Relaxed structures: HfB2

A uniaxial stress strained HfB2 along [0001]. Positive strain is tensile. The atoms and the rest of the lattice relaxed, so that the only stress is the imposed one.

HfB2 (P6/mmm), -3% uniaxial strain along [0001], relaxed in PBEsol (VASP):
{"group": "P6/mmm", "cell": {"a": 3.146, "c": 3.346}, "sites": [["B", "2d", "1/3", "2/3", 0.5], ["Hf", "1a", 0, 0, 0]]}

HfB2 (P6/mmm), -3% uniaxial strain along [0001], relaxed in PBE (Quantum ESPRESSO):
{"group": "P6/mmm", "cell": {"a": 3.162, "c": 3.388}, "sites": [["B", "2d", "1/3", "2/3", 0.5], ["Hf", "1a", 0, 0, 0]]}

HfB2 (P6/mmm), -3% uniaxial strain along [0001], relaxed in r2SCAN (GPAW):
{"group": "P6/mmm", "cell": {"a": 3.157, "c": 3.384}, "sites": [["B", "2d", "1/3", "2/3", 0.5], ["Hf", "1a", 0, 0, 0]]}

HfB2 (P6/mmm), -1.5% uniaxial strain along [0001], relaxed in PBEsol (VASP):
{"group": "P6/mmm", "cell": {"a": 3.136, "c": 3.397}, "sites": [["B", "2d", "1/3", "2/3", 0.5], ["Hf", "1a", 0, 0, 0]]}

HfB2 (P6/mmm), -1.5% uniaxial strain along [0001], relaxed in PBE (Quantum ESPRESSO):
{"group": "P6/mmm", "cell": {"a": 3.152, "c": 3.44}, "sites": [["B", "2d", "1/3", "2/3", 0.5], ["Hf", "1a", 0, 0, 0]]}

HfB2 (P6/mmm), -1.5% uniaxial strain along [0001], relaxed in r2SCAN (GPAW):
{"group": "P6/mmm", "cell": {"a": 3.147, "c": 3.436}, "sites": [["B", "2d", "1/3", "2/3", 0.5], ["Hf", "1a", 0, 0, 0]]}

HfB2 (P6/mmm), +1.5% uniaxial strain along [0001], relaxed in PBEsol (VASP):
{"group": "P6/mmm", "cell": {"a": 3.117, "c": 3.501}, "sites": [["B", "2d", "1/3", "2/3", 0.5], ["Hf", "1a", 0, 0, 0]]}

HfB2 (P6/mmm), +1.5% uniaxial strain along [0001], relaxed in PBE (Quantum ESPRESSO):
{"group": "P6/mmm", "cell": {"a": 3.135, "c": 3.545}, "sites": [["B", "2d", "1/3", "2/3", 0.5], ["Hf", "1a", 0, 0, 0]]}

HfB2 (P6/mmm), +1.5% uniaxial strain along [0001], relaxed in r2SCAN (GPAW):
{"group": "P6/mmm", "cell": {"a": 3.129, "c": 3.541}, "sites": [["B", "2d", "1/3", "2/3", 0.5], ["Hf", "1a", 0, 0, 0]]}

HfB2 (P6/mmm), +3% uniaxial strain along [0001], relaxed in PBEsol (VASP):
{"group": "P6/mmm", "cell": {"a": 3.109, "c": 3.553}, "sites": [["B", "2d", "1/3", "2/3", 0.5], ["Hf", "1a", 0, 0, 0]]}

HfB2 (P6/mmm), +3% uniaxial strain along [0001], relaxed in PBE (Quantum ESPRESSO):
{"group": "P6/mmm", "cell": {"a": 3.127, "c": 3.597}, "sites": [["B", "2d", "1/3", "2/3", 0.5], ["Hf", "1a", 0, 0, 0]]}

HfB2 (P6/mmm), +3% uniaxial strain along [0001], other dimensions held, relaxed in PBEsol (VASP):
{"group": "P6/mmm", "cell": {"a": 3.126, "c": 3.553}, "sites": [["B", "2d", "1/3", "2/3", 0.5], ["Hf", "1a", 0, 0, 0]]}

HfB2 (P6/mmm), +3% uniaxial strain along [0001], other dimensions held, relaxed in PBE (Quantum ESPRESSO):
{"group": "P6/mmm", "cell": {"a": 3.143, "c": 3.597}, "sites": [["B", "2d", "1/3", "2/3", 0.5], ["Hf", "1a", 0, 0, 0]]}
